Mn4Ni3Pd (I4/mmm)

This crystal was built from MnPd (P4/mmm) by replacing 75% of the Pd by Ni in an ordered pattern.

Method
The geometry is from PBEsol (VASP, 500 eV cutoff) under symmetry constraints.

Computing times, on virtual CPUs of a shared Intel Xeon server
Method | k-points | One run
PBEsol (VASP) | 9×9×9 | not given
PBEsol+DMFT (w2dynamics) | 10×10×10 | 12 min on 16 CPUs
One run is the wall time to compute the 8-atom cell from scratch, at fixed geometry with those k-points, plus any analysis of its bands, orbitals and charges, which differs between methods. DMFT's k-points and times are for primitive cells, which can have fewer atoms, and one run covers its bands and all the iterations of its loop.

The formation energy's elemental references include antiferromagnetic fcc Mn. The anisotropy is the energy with the spins across an axis, as a mean over such directions, less that with them along it. Here that axis is the crystal's main axis of symmetry. It is the spin-orbit part alone, with no dipolar or shape energy, for a perfectly ordered crystal at 0 K, from the magnetic force theorem on a finer k-mesh than the one listed (in the first method, 16×16×16). In tests on 17 metals, PBEsol gave the measured sign for 16, but came within a factor of two for only 10. Bulk Mn4Ni3Pd was computed with parallel spins. At its relaxed geometry under PBEsol, one antiparallel start ends within 15 meV per magnetic atom, so the true order is left open.

Structure
Tetragonal, I4/mmm (No. 139), with a = 5.685 Å, c = 6.215 Å
Mn 8f (1/4, 1/4, 1/4)
Ni 4c (0, 1/2, 0), 2b (0, 0, 1/2)
Pd 2a (0, 0, 0)

Stability
In PBEsol it is unstable against its elements.

Properties
Formation energy (eV/atom): PBEsol gives 0.053
Spin moment per atom (μB): PBEsol gives 2.16
Volume per atom (Å³): PBEsol gives 12.56
Magnetocrystalline anisotropy (positive for an easy axis), in meV/atom: PBEsol gives −0.016
Magnetocrystalline anisotropy per volume (positive for an easy axis), in MJ/m³: PBEsol gives −0.20

It has no band gap in PBEsol, and the states at the Fermi level are mainly Mn d and Ni d. Dynamical mean-field theory (PBEsol+DMFT in w2dynamics; U = 6 eV and J = 0.76 eV on Mn d; U = 8.5 eV and J = 0.93 eV on Ni d; U = 5.1 eV and J = 0.7 eV on Pd d) describes the paramagnet at 600 K. Such results depend on U and J. The paramagnet is a bad metal, in which d electrons of Mn scatter too strongly to form quasiparticles, so it has no mass enhancement. It has unscreened d moments of up to 3.7 μB.